Relaxed structures: Mg2LaNbN4

In Mg2LaNbN4, one N atom in 16 (site 3 of 3) was replaced by S or Se. All runs used one cell of 32 atoms, in which the atoms and the lattice relaxed.

Mg2LaNbN4 (Pmn21), relaxed in HSE06:
{"group": "Pmn2_1", "cell": {"a": 7.37, "b": 5.954, "c": 5.444}, "sites": [["La", "2a", 0, 0.8253, 0.0008], ["Mg", "4b", 0.2493, 0.6673, 0.4846], ["N", "2a", 0, 0.2128, 0.1253], ["N", "2a", 0, 0.8673, 0.533], ["N", "4b", 0.2163, 0.3383, 0.6034], ["Nb", "2a", 0, 0.1942, 0.4793]]}

Mg2LaNbN4 (Pmn21), relaxed in r2SCAN:
{"group": "Pmn2_1", "cell": {"a": 7.398, "b": 5.941, "c": 5.465}, "sites": [["La", "2a", 0, 0.8227, 0.9998], ["Mg", "4b", 0.2492, 0.6682, 0.4844], ["N", "2a", 0, 0.214, 0.1244], ["N", "2a", 0, 0.8649, 0.5318], ["N", "4b", 0.2162, 0.3391, 0.6051], ["Nb", "2a", 0, 0.1943, 0.4794]]}

Mg2LaNbN4 (Pmn21), relaxed in r2SCAN+D3(BJ):
{"group": "Pmn2_1", "cell": {"a": 7.397, "b": 5.891, "c": 5.436}, "sites": [["La", "2a", 0, 0.8193, 0.9993], ["Mg", "4b", 0.2492, 0.6697, 0.4849], ["N", "2a", 0, 0.2142, 0.123], ["N", "2a", 0, 0.863, 0.5313], ["N", "4b", 0.216, 0.3395, 0.6058], ["Nb", "2a", 0, 0.1945, 0.4795]]}

S substituting for N (site 3 of 3) in Mg2LaNbN4 (Pmn21), 1 in 16, spin-polarized, relaxed in HSE06:
32
Lattice="-0.0016 6.0507 5.5554 -0.1102 -6.0471 5.5513 7.392 0.0669 -5.6305" pbc="T T T"
N 7.273 -0.841 -3.044
Nb 7.252 0.988 -2.5
N 7.269 -4.6 -0.883
N 5.209 -2.013 -0.63
N 7.321 1.13 -0.599
N 3.672 0.793 -0.346
La 7.339 5.22 -0.065
Mg 5.466 -3.953 0.066
Nb 3.657 -1.122 0.086
Mg 5.494 2.025 0.055
S 1.421 2.337 1.916
N 3.693 -1.205 2.021
N 3.663 4.819 2.003
N 5.729 -3.932 2.143
N 5.665 2.089 2.129
La 3.732 -4.979 2.648
N 7.271 -0.676 2.599
Mg 1.811 -1.964 2.785
La 3.701 1.018 2.808
Nb 7.301 1.279 2.767
Mg 5.47 4.047 2.83
Mg 5.498 -2.007 2.864
Mg 1.889 4.37 3.031
N 2.091 -1.973 4.833
N 5.238 -2.011 4.964
Mg 1.86 -4.012 5.138
N 2.013 4.039 5.067
N 3.686 0.82 5.339
Nb 3.631 -1.142 5.623
La -0.029 -1.296 5.723
Mg 1.767 2.009 5.677
N 1.563 2.071 7.797

S substituting for N (site 3 of 3) in Mg2LaNbN4 (Pmn21), 1 in 16, spin-polarized, relaxed in PBEsol:
32
Lattice="-0.0013 6.0374 5.5153 -0.1167 -6.0308 5.508 7.4093 0.0692 -5.5923" pbc="T T T"
N 7.282 -0.838 -3.023
Nb 7.288 1.002 -2.493
N 7.272 -4.589 -0.873
N 5.228 -2.009 -0.627
N 7.342 1.123 -0.582
N 3.684 0.801 -0.351
La 7.35 5.211 -0.064
Mg 5.502 2.013 0.039
Mg 5.472 -3.95 0.054
Nb 3.665 -1.117 0.083
S 1.42 2.34 1.885
N 3.707 -1.191 2.022
N 3.667 4.812 2.002
N 5.75 -3.928 2.14
N 5.661 2.087 2.108
La 3.738 -4.965 2.623
N 7.275 -0.686 2.583
Mg 1.814 -1.942 2.742
Nb 7.307 1.276 2.73
Mg 5.511 -1.986 2.837
La 3.695 1.033 2.784
Mg 5.482 4.046 2.799
Mg 1.89 4.372 3.015
N 2.08 -1.961 4.79
N 5.253 -2.006 4.931
Mg 1.856 -4.006 5.057
N 2.005 4.028 5.051
N 3.693 0.833 5.31
Nb 3.633 -1.136 5.572
Mg 1.775 1.996 5.633
La -0.032 -1.303 5.672
N 1.577 2.063 7.758

S substituting for N (site 3 of 3) in Mg2LaNbN4 (Pmn21), 1 in 16, spin-polarized, relaxed in r2SCAN:
32
Lattice="-0.0029 6.0425 5.5758 -0.11 -6.0428 5.5759 7.4121 0.0677 -5.654" pbc="T T T"
N 7.288 -0.853 -3.045
Nb 7.284 0.99 -2.511
N 7.289 -4.583 -0.884
N 5.222 -2.021 -0.642
N 7.336 1.137 -0.598
N 3.686 0.802 -0.344
La 7.357 5.211 -0.06
Mg 5.48 -3.954 0.067
Nb 3.665 -1.125 0.084
Mg 5.506 2.021 0.057
S 1.433 2.331 1.915
N 3.703 -1.222 2.032
N 3.672 4.813 2.018
N 5.757 -3.927 2.146
N 5.675 2.092 2.129
N 7.287 -0.687 2.613
La 3.743 -4.959 2.663
Mg 1.813 -1.961 2.798
La 3.712 1.014 2.828
Nb 7.318 1.279 2.773
Mg 5.48 4.043 2.842
Mg 5.518 -2.002 2.877
Mg 1.89 4.363 3.04
N 2.095 -1.975 4.845
N 5.254 -2.015 4.977
N 2.012 4.027 5.075
Mg 1.867 -4.012 5.166
N 3.696 0.829 5.373
Nb 3.641 -1.142 5.649
La -0.032 -1.308 5.743
Mg 1.77 2.002 5.698
N 1.565 2.072 7.815

S substituting for N (site 3 of 3) in Mg2LaNbN4 (Pmn21), 1 in 16, spin-polarized, relaxed in r2SCAN+D3(BJ):
32
Lattice="-0.0035 6.0025 5.5447 -0.1097 -6.0043 5.5465 7.3985 0.0676 -5.6236" pbc="T T T"
N 7.276 -0.856 -3.025
Nb 7.272 0.984 -2.492
N 7.273 -4.544 -0.878
N 5.208 -2.012 -0.645
N 7.325 1.127 -0.58
N 3.682 0.803 -0.339
La 7.342 5.175 -0.057
Mg 5.467 -3.933 0.061
Nb 3.657 -1.12 0.083
Mg 5.495 2.003 0.053
S 1.428 2.314 1.897
N 3.698 -1.218 2.028
N 3.662 4.781 2.013
N 5.756 -3.896 2.129
N 5.661 2.081 2.112
N 7.271 -0.692 2.603
La 3.742 -4.915 2.652
Mg 1.811 -1.945 2.777
La 3.702 1.019 2.812
Nb 7.303 1.272 2.751
Mg 5.468 4.02 2.822
Mg 5.511 -1.983 2.861
Mg 1.884 4.339 3.024
N 2.09 -1.962 4.815
N 5.244 -2.006 4.949
N 2.004 3.995 5.049
Mg 1.864 -3.991 5.126
N 3.687 0.833 5.347
Nb 3.633 -1.135 5.618
La -0.035 -1.322 5.715
Mg 1.769 1.982 5.668
N 1.567 2.056 7.775

Se substituting for N (site 3 of 3) in Mg2LaNbN4 (Pmn21), 1 in 16, spin-polarized, relaxed in HSE06:
32
Lattice="-0.0093 6.0733 5.5751 -0.1249 -6.0757 5.5778 7.4164 0.0748 -5.6692" pbc="T T T"
N 7.278 -0.855 -3.059
Nb 7.226 0.963 -2.49
N 7.257 -4.601 -0.925
N 5.207 -2.024 -0.642
N 7.331 1.125 -0.588
N 3.685 0.785 -0.409
La 7.345 5.281 -0.072
Mg 5.492 2.039 0.037
Mg 5.474 -3.951 0.076
Nb 3.662 -1.115 0.077
Se 1.448 2.315 1.899
N 3.71 -1.209 2.015
N 3.661 4.84 1.999
N 5.732 -3.948 2.15
N 5.673 2.104 2.107
La 3.74 -5.008 2.626
N 7.272 -0.668 2.594
Nb 7.304 1.292 2.748
Mg 1.813 -1.96 2.783
Mg 5.465 4.057 2.832
Mg 5.51 -2.025 2.873
La 3.78 0.974 2.866
Mg 1.893 4.434 3.072
N 2.086 -1.968 4.835
Mg 1.866 -4.028 5.04
N 5.239 -2.007 4.98
N 1.993 4.074 5.109
N 3.689 0.817 5.382
Nb 3.624 -1.151 5.649
Mg 1.746 2.03 5.706
La -0.042 -1.313 5.75
N 1.556 2.084 7.852

Se substituting for N (site 3 of 3) in Mg2LaNbN4 (Pmn21), 1 in 16, spin-polarized, relaxed in PBEsol:
32
Lattice="-0.012 6.059 5.5343 -0.1301 -6.0673 5.5434 7.4187 0.0792 -5.6362" pbc="T T T"
N 7.271 -0.848 -3.039
Nb 7.263 0.98 -2.48
N 7.24 -4.594 -0.92
N 5.212 -2.025 -0.641
N 7.335 1.119 -0.567
N 3.686 0.789 -0.424
La 7.338 5.283 -0.074
Mg 5.482 2.028 0.017
Mg 5.472 -3.949 0.075
Nb 3.66 -1.111 0.073
Se 1.449 2.315 1.843
N 3.719 -1.197 2.016
N 3.65 4.825 1.994
N 5.65 2.097 2.082
N 5.753 -3.949 2.16
La 3.748 -5.01 2.606
N 7.26 -0.684 2.578
Mg 1.814 -1.938 2.74
Nb 7.29 1.282 2.708
Mg 5.464 4.049 2.798
Mg 5.514 -2.009 2.852
La 3.759 0.986 2.853
Mg 1.881 4.425 3.055
N 2.067 -1.957 4.794
Mg 1.856 -4.023 4.939
N 5.245 -2.009 4.952
N 1.974 4.057 5.095
N 3.689 0.823 5.369
Nb 3.618 -1.153 5.604
La -0.049 -1.319 5.703
Mg 1.749 2.012 5.674
N 1.569 2.07 7.831

Se substituting for N (site 3 of 3) in Mg2LaNbN4 (Pmn21), 1 in 16, spin-polarized, relaxed in r2SCAN:
32
Lattice="-0.0105 6.0665 5.5967 -0.1238 -6.0745 5.6055 7.4293 0.0761 -5.6942" pbc="T T T"
N 7.288 -0.868 -3.063
Nb 7.249 0.963 -2.5
N 7.271 -4.584 -0.926
N 5.213 -2.032 -0.657
N 7.34 1.131 -0.587
N 3.696 0.794 -0.404
La 7.356 5.278 -0.067
Mg 5.5 2.035 0.039
Mg 5.481 -3.952 0.076
Nb 3.665 -1.119 0.075
Se 1.465 2.306 1.901
N 3.717 -1.23 2.026
N 3.664 4.836 2.013
N 5.758 -3.941 2.149
N 5.677 2.107 2.108
La 3.754 -4.991 2.646
N 7.28 -0.678 2.61
Mg 1.813 -1.96 2.797
Nb 7.316 1.293 2.755
Mg 5.469 4.054 2.843
Mg 5.527 -2.023 2.888
La 3.791 0.965 2.887
Mg 1.889 4.426 3.081
N 2.087 -1.97 4.85
N 5.25 -2.013 4.995
Mg 1.87 -4.029 5.074
N 1.987 4.063 5.118
N 3.696 0.826 5.417
Nb 3.629 -1.153 5.678
Mg 1.748 2.023 5.731
La -0.048 -1.326 5.774
N 1.559 2.083 7.872

Se substituting for N (site 3 of 3) in Mg2LaNbN4 (Pmn21), 1 in 16, spin-polarized, relaxed in r2SCAN+D3(BJ):
32
Lattice="-0.0139 6.0184 5.564 -0.1215 -6.0307 5.5776 7.4207 0.0744 -5.6642" pbc="T T T"
N 7.285 -0.874 -3.042
Nb 7.24 0.954 -2.479
N 7.258 -4.541 -0.921
N 5.201 -2.023 -0.661
N 7.334 1.116 -0.567
N 3.692 0.796 -0.401
La 7.344 5.234 -0.064
Mg 5.491 2.014 0.033
Mg 5.47 -3.93 0.073
Nb 3.66 -1.113 0.074
Se 1.463 2.275 1.88
N 3.715 -1.225 2.023
N 3.654 4.794 2.008
N 5.764 -3.909 2.133
N 5.668 2.093 2.087
La 3.758 -4.943 2.637
N 7.27 -0.688 2.598
Nb 7.304 1.279 2.73
Mg 1.814 -1.941 2.777
Mg 5.46 4.026 2.822
Mg 5.524 -2.003 2.872
La 3.787 0.971 2.873
Mg 1.882 4.39 3.062
N 2.083 -1.956 4.82
Mg 1.868 -4.005 5.028
N 5.243 -2.002 4.966
N 1.978 4.025 5.091
N 3.685 0.827 5.393
Nb 3.623 -1.148 5.648
La -0.051 -1.342 5.746
Mg 1.748 1.997 5.703
N 1.561 2.062 7.836
